Triclinic MnFe5Pt2Ni8 from first principles

This crystal was built from Fe3PtNi4 (C2/m; itself made from NiFe by substitution) by replacing 16.7% of the Fe by Mn in an ordered pattern.

The geometry is from PBEsol (420 eV cutoff). Single-point runs followed with the hybrid HSE06. Values from the machine-learned potential MACE-MPA-0 follow a separate relaxation.

Computing times, on virtual CPUs of a shared AMD EPYC server
Method | k-points | One run
PBEsol | 8×5×5 | 5.3 min on 4 CPUs
r2SCAN | 8×5×5 | 3.7 min on 4 CPUs
HSE06 | 8×5×5 | 15 min on 16 CPUs
MACE-MPA-0 | n/a | under 1 s on 1 CPU
One run is the wall time to compute the 16-atom cell from scratch, at fixed geometry with those k-points, plus any analysis of its bands, orbitals and charges, which differs between methods.

The formation energy's elemental references include antiferromagnetic fcc Mn. HSE06 tends to make a metal's bands too wide and its moments too large, so a GGA is often nearer to measurement. The spins were started parallel, and another order may lie lower.

The crystal is triclinic, P1 (No. 1), with a = 4.390 Å, b = 6.678 Å, c = 6.698 Å, α = 73.4°, β = 89.7°, γ = 77.0°. Its sites are Mn (0.375, 0.877, 0.744); Fe (0.877, 0.379, 0.741), (0.758, 0.748, 0.498), (0.248, 0.255, 0.497), (0.623, 0.120, 0.261), (0.123, 0.622, 0.258); Ni (0.934, 0.687, 0.866), (0.431, 0.191, 0.865), (0.809, 0.066, 0.620), (0.314, 0.562, 0.620), (0.190, 0.937, 0.379), (0.689, 0.437, 0.379), (0.066, 0.310, 0.135), (0.565, 0.810, 0.136); Pt (0.996, 0.001, 0.000), (0.501, 0.498, 0.001).

Formation energy (eV/atom): PBEsol gives −0.082, MACE-MPA-0 gives −0.103
Spin moment per atom (μB): PBEsol gives 1.38, HSE06 gives 1.61
Volume per atom (Å³): PBEsol gives 11.43, MACE-MPA-0 gives 12.06
Bulk modulus (GPa): MACE-MPA-0 gives 185

It has no band gap in PBEsol, and the states at the Fermi level are mainly Ni d and Fe d. It has none in HSE06 either.

At 0 K, MACE-MPA-0 finds no imaginary vibration in a supercell of 32 atoms.